Orthorhombic WMoRuCo from first principles

WMoRuCo was built from WMoRuNi (Pmm2; itself made from MoIr by substitution) by replacing Ni by Co.

How was it computed?
We optimised the atoms and lattice with plane-wave r2SCAN in VASP, keeping the symmetry. For comparison we relaxed it with PBEsol (GPAW), the machine-learned potential PET-OMat-S and AM05 (VASP).

Computing times, on virtual CPUs of a shared Intel Xeon server
Method | k-points | One run
r2SCAN (VASP) | 14×9×8 | not given
PBEsol (GPAW) | 14×9×8 | 2.6 min on 4 CPUs
AM05 (VASP) | 14×9×8 | not given
revTPSS (VASP) | 14×9×8 | not given
PET-OMat-S | n/a | under 1 s on 1 CPU
One run is the wall time to compute the 4-atom cell from scratch, at fixed geometry with those k-points, plus any analysis of its bands, orbitals and charges, which differs between methods.

The properties listed below are for a state with no moment on Co. The Fermi velocity is from interpolated bands, which at times puts it 10 to 20% too low. The density of states is a broadened average over interpolated bands, and can be 20% or more from the value at the Fermi level itself.

Where are the atoms?
{"space_group": "Pmm2 (No. 25)", "abc_angstrom": [2.741, 4.343, 4.652], "angles": [90, 90, 90], "sites": [["Co", "1c", 0.5, 0, 0.6839], ["Mo", "1b", 0, 0.5, 0.8116], ["Ru", "1d", 0.5, 0.5, 0.3263], ["W", "1a", 0, 0, 0.1783]]}

What does the calculation predict?
Property | r2SCAN | PBEsol | PET-OMat-S | AM05
Formation energy (eV/atom) | 0.183 | 0.066 | 0.075 | 0.076
Volume per atom (Å³) | 13.85 | 13.62 | 14.07 | 13.55
Bulk modulus (GPa) | n/a | n/a | 259 | n/a
Density of states at E_F (states/eV per atom) | 1.01 | 1.05 | n/a | 1.04
Mean Fermi velocity (10⁵ m/s) | 3.6 | 3.5 | n/a | 3.5

It has no band gap in r2SCAN, and the states at the Fermi level are mainly Co d, Mo d and Ru d.

What is known of its stability?
At 0 K, PET-OMat-S finds no imaginary vibration in a supercell of 64 atoms. In r2SCAN it is unstable against its elements.